Relaxed structures: HfZrO4

In HfZrO4, every Zr atom was replaced by Ti or Nb. Each began in the structure of HfZrO4, and the atoms and the lattice relaxed within its symmetry.

HfZrO4 (I41/amd), unstable to distortion according to a learned potential, relaxed in PBE (Quantum ESPRESSO):
{"group": "I4_1/amd", "origin": 2, "cell": {"a": 5.1, "c": 10.2}, "sites": [["Hf", "4a", 0, 0.25, 0.875], ["O", "16f", 0.2482, 0, 0], ["Zr", "4b", 0, 0.25, 0.375]]}

HfTiO4 (I41/amd), unstable to distortion according to a learned potential, relaxed in PBE (Quantum ESPRESSO):
{"group": "I4_1/amd", "origin": 2, "cell": {"a": 4.968, "c": 9.923}, "sites": [["Hf", "4a", 0, 0.25, 0.875], ["O", "16f", 0.2411, 0, 0.5], ["Ti", "4b", 0, 0.25, 0.375]]}

HfTiO4 (I41/amd), held on the lattice of HfZrO4, relaxed in PBE (Quantum ESPRESSO):
{"group": "I4_1/amd", "origin": 2, "cell": {"a": 5.1, "c": 10.199}, "sites": [["Hf", "4a", 0, 0.25, 0.875], ["O", "16f", 0.2428, 0, 0.5], ["Ti", "4b", 0, 0.25, 0.375]]}
